Relaxed structures: NiSi2

One point defect at a time was put into NiSi2: Si vacancy; Ni-on-Si antisite; Ni vacancy. The perfect cell has 24 atoms. Its lattice was held, and the atoms relaxed.

A neutral Si vacancy in NiSi2 (Fm-3m), 24-atom cell, relaxed in PBE (VASP):
{"group": "F-43m", "cell": {"a": 10.887}, "sites": [["Ni", "16e", 0.1243, 0.1243, 0.6243], ["Ni", "16e", 0.1275, 0.1275, 0.1275], ["Si", "4b", 0, 0, 0.5], ["Si", "4c", 0.25, 0.25, 0.25], ["Si", "4d", 0.25, 0.25, 0.75], ["Si", "24f", 0, 0, 0.2445], ["Si", "24g", 0.0005, 0.25, 0.25]]}

A neutral Ni-on-Si antisite in NiSi2 (Fm-3m), 24-atom cell, relaxed in PBE (VASP):
{"group": "F-43m", "cell": {"a": 10.887}, "sites": [["Ni", "4a", 0, 0, 0], ["Ni", "16e", 0.1247, 0.1247, 0.6247], ["Ni", "16e", 0.1302, 0.1302, 0.1302], ["Si", "4b", 0, 0, 0.5], ["Si", "4c", 0.25, 0.25, 0.25], ["Si", "4d", 0.25, 0.25, 0.75], ["Si", "24f", 0, 0, 0.239], ["Si", "24g", 0.0003, 0.25, 0.25]]}

A neutral Ni vacancy in NiSi2 (Fm-3m), 24-atom cell, relaxed in PBE (VASP):
{"group": "I-42m", "cell": {"a": 7.698, "c": 10.887}, "sites": [["Ni", "2a", 0, 0, 0], ["Ni", "4c", 0, 0.5, 0], ["Ni", "8i", 0.2389, 0.2389, 0.7406], ["Si", "16j", 0.0021, 0.2502, 0.1256], ["Si", "16j", 0.0122, 0.2416, 0.38]]}
